MnPtCuAl (F-43m)

The starting structure is a calculated one from the Open Quantum Materials Database.

Structure relaxed by PBEsol in our DFT code. Also run on that structure: the hybrid HSE06 (our DFT code). Relaxed separately: the machine-learned potential SevenNet-0 and r2SCAN (our DFT code).

Computing times, on virtual CPUs of a shared AMD EPYC server
Method | k-points | One run
PBEsol (our DFT code) | 10×10×10 | 34 s on 1 CPU
r2SCAN (our DFT code) | 10×10×10 | 32 s on 1 CPU
mBEEF (VASP) | 10×10×10 | not given
HSE06 (our DFT code) | 10×10×10 | 42 s on 8 CPUs
SevenNet-0 | n/a | under 1 s on 1 CPU
PBEsol+DMFT (w2dynamics) | 10×10×10 | not given
One run is the wall time to compute the 4-atom cell from scratch, at fixed geometry with those k-points, plus any analysis of its bands, orbitals and charges, which differs between methods. DMFT's k-points and times are for primitive cells, which can have fewer atoms, and one run covers its bands and all the iterations of its loop.

The formation energy's elemental references include antiferromagnetic fcc Mn. The Fermi velocity is from interpolated bands, which at times puts it 10 to 20% too low. HSE06 tends to make a metal's bands too wide and its moments too large, so a GGA is often nearer to measurement. The density of states is a broadened average over interpolated bands, and can be 20% or more from the value at the Fermi level itself. Bulk MnPtCuAl was computed with parallel spins. At its relaxed geometry under PBEsol, the lower of two antiparallel starts ends about 55 meV per magnetic atom higher, and no other order was tried.

The crystal is cubic (F-43m). Its primitive cell in POSCAR format:
MnPtCuAl
1.0
0 2.9976 2.9976
2.9976 0 2.9976
2.9976 2.9976 0
Al Mn Cu Pt
1 1 1 1
Direct
0.5 0.5 0.5
0 0 0
0.25 0.25 0.25
0.75 0.75 0.75

Formation energy (eV/atom): PBEsol gives −0.416, SevenNet-0 gives −0.485, r2SCAN gives −0.608
Spin moment per atom (μB): PBEsol gives 0.91, HSE06 gives 1.05, r2SCAN gives 1.02
Volume per atom (Å³): PBEsol gives 13.47, SevenNet-0 gives 13.97, r2SCAN gives 13.88
Bulk modulus (GPa): PBEsol gives 167, r2SCAN gives 160
Density of states at E_F (states/eV per atom): PBEsol gives 0.49, HSE06 gives 0.28, r2SCAN gives 0.37
Shear modulus (GPa): PBEsol gives 36, r2SCAN gives 41
Highest phonon at Γ (cm⁻¹): PBEsol gives 280, SevenNet-0 gives 226, r2SCAN gives 271
Mean Fermi velocity (10⁵ m/s): PBEsol gives 5.5, r2SCAN gives 7.9

It has no band gap in PBEsol. It has none in HSE06 either. Dynamical mean-field theory (PBEsol+DMFT in w2dynamics; U = 6 eV and J = 0.76 eV on Mn d) describes the paramagnet at 600 K. Such results depend on U and J. The paramagnet is a bad metal, in which d electrons of Mn scatter too strongly to form quasiparticles, so it has no mass enhancement. It has unscreened d moments of up to 3.6 μB.

At 0 K, PBEsol finds no imaginary vibration at the zone centre, though SevenNet-0 finds almost no stiffness against one strain.